Computed properties of Li2CaPbCl6 (R3)

The starting structure is a calculated one from the Alexandria database (agm004962563).

We optimised the atoms and lattice with plane-wave HSE06 in VASP, keeping the symmetry. We then ran r2SCAN+D3(BJ) (GPAW) on the result. For comparison we relaxed it with r2SCAN (VASP) and the machine-learned potential PET-OMAD-S.

Computing times, on virtual CPUs of a shared Intel Xeon server
Method | k-points | One run
HSE06 (VASP) | 3×3×3 | not given
r2SCAN (VASP) | 5×5×5 | not given
r2SCAN+D3(BJ) (GPAW) | 5×5×5 | 9.6 min on 2 CPUs
r2SCAN-L (VASP) | 5×5×5 | not given
PBE0 (VASP) | 3×3×3 | not given
HSE06+BSE (VASP) | 4×4×4 | not given
PET-OMAD-S | n/a | under 1 s on 1 CPU
One run is the wall time to compute the 10-atom cell from scratch, at fixed geometry with those k-points, plus any analysis of its bands, orbitals and charges, which differs between methods. Semilocal runs correct the energies, forces and stresses of HSE06 (VASP) for a coarse k-mesh, and a single run's time leaves them out. The time of a method with +BSE in its name includes its semilocal bands and screening, but not the run whose gap it borrows.

Spin-orbit coupling is left out of the properties listed below, though the crystal holds Pb. The HSE06 k-mesh is coarse, which can put its gap about 0.05 eV off.

Property | HSE06 | r2SCAN | PET-OMAD-S | r2SCAN+D3(BJ)
Band gap (eV) | 5.28 | 4.52 | n/a | 4.62
Formation energy (eV/atom) | −1.879 | −2.037 | −1.817 | n/a
Volume per atom (Å³) | 24.60 | 23.93 | 23.38 | n/a
Bulk modulus (GPa) | n/a | n/a | 24 | n/a
Harmonic-mean electron mass (m_e) | 1.062 | 1.096 | n/a | 1.162

Excitons were added by the Bethe-Salpeter equation (HSE06+BSE, in VASP), on PBEsol bands moved rigidly to the gap of HSE06. In tests, such excitons' binding energies lay up to 35% above those of published calculations. The ions are held still. In a polar crystal their screening weakens the real binding, at times severalfold if it is well under 1 eV. The equation's k-mesh and limited bands can put its refractive index 5% off, or 10% near the absorption edge. HSE06's gap is often 1 to 3 eV too narrow in a wide-gap crystal, and about 1 eV in a thin film, which puts the excitons too low by as much, and an index up to 15% too high. In HSE06+BSE, the lowest direct exciton's binding energy is 0.85 eV, the lowest bright exciton's energy is 4.47 eV and the mean refractive index at 589 nm is 2.04. The binding energy counts from the smallest direct gap, and that exciton is bright.

At 0 K, PET-OMAD-S finds no imaginary vibration in a supercell of 80 atoms.

The crystal is trigonal (R3). Its primitive cell in fractional coordinates:
a, b, c = 7.267, 7.267, 7.267 Å; α, β, γ = 55.97°, 55.97°, 55.97°
Li 0.0002 0.0002 0.0002
Li 0.5034 0.5034 0.5034
Cl 0.104 0.3712 0.7283
Cl 0.3712 0.7283 0.104
Cl 0.7283 0.104 0.3712
Cl 0.8465 0.6304 0.2221
Cl 0.6304 0.2221 0.8465
Cl 0.2221 0.8465 0.6304
Ca 0.7982 0.7982 0.7982
Pb 0.2952 0.2952 0.2952

Li has 6 Cl at 2.45 to 2.84 Å; Ca has 6 Cl at 2.76 Å; Pb has 6 Cl at 2.89 to 2.91 Å.